Crystal record: MgAg2SiTeSe3 (Cc)

MgAg2SiTeSe3 was built from MgAg2SiSSe3 (Cm) by replacing S by Te, then rearranging the Si and Ag atoms into a pattern of space group Cc.

How was it computed?
We optimised the atoms and lattice with plane-wave r2SCAN in VASP, keeping the symmetry. For comparison we relaxed it with PBEsol (VASP) and the machine-learned potential PET-OMAD-S.

Computing times, on virtual CPUs of a shared Intel Xeon server
Method | k-points | One run
r2SCAN (VASP) | 4×4×4 | not given
r2SCAN (GPAW) | 4×4×4 | 5.1 min on 8 CPUs
PBEsol (VASP) | 4×4×4 | not given
LAK (VASP) | 4×4×4 | not given
TASK (VASP) | 4×4×4 | not given
HSE06 (VASP) | 3×3×2 | not given
PET-OMAD-S | n/a | under 1 s on 1 CPU
One run is the wall time to compute the 16-atom cell from scratch, at fixed geometry with those k-points, plus any analysis of its bands, orbitals and charges, which differs between methods.

The density of states is a broadened average over interpolated bands, and can be 20% or more from the value at the Fermi level itself.

Where are the atoms?
{"space_group": "Cc (No. 9)", "abc_angstrom": [11.492, 8.467, 8.836], "angles": [90, 90.26, 90], "sites": [["Mg", "4a", 0.0028, 0.2342, 0.7328], ["Ag", "4a", 0.4928, 0.7443, 0.2622], ["Te", "4a", 0.3673, 0.2594, 0.4968], ["Se", "4a", 0.3586, 0.2734, 0.0041], ["Se", "4a", 0.1268, 0.0031, 0.2482], ["Se", "4a", 0.1386, 0.5048, 0.2491], ["Si", "4a", 0.2413, 0.4944, 0.0003], ["Ag", "4a", 0.2325, 0.0108, 0.9986]]}

What is known of its stability?
At 0 K, PET-OMAD-S finds a vibration that is very soft or unstable. In r2SCAN another ordering, of space group P1, lies 170 meV/atom lower.

What does the calculation predict?
Property | r2SCAN | PBEsol | PET-OMAD-S
Formation energy (eV/atom) | −0.376 | −0.277 | −0.273
Volume per atom (Å³) | 26.87 | 26.18 | 26.30
Density of states within 0.4 eV of E_F (states/eV per atom) | 0.36 | 0.36 | n/a

It has no band gap in r2SCAN, and the states at the Fermi level are mainly Se p and Ag d.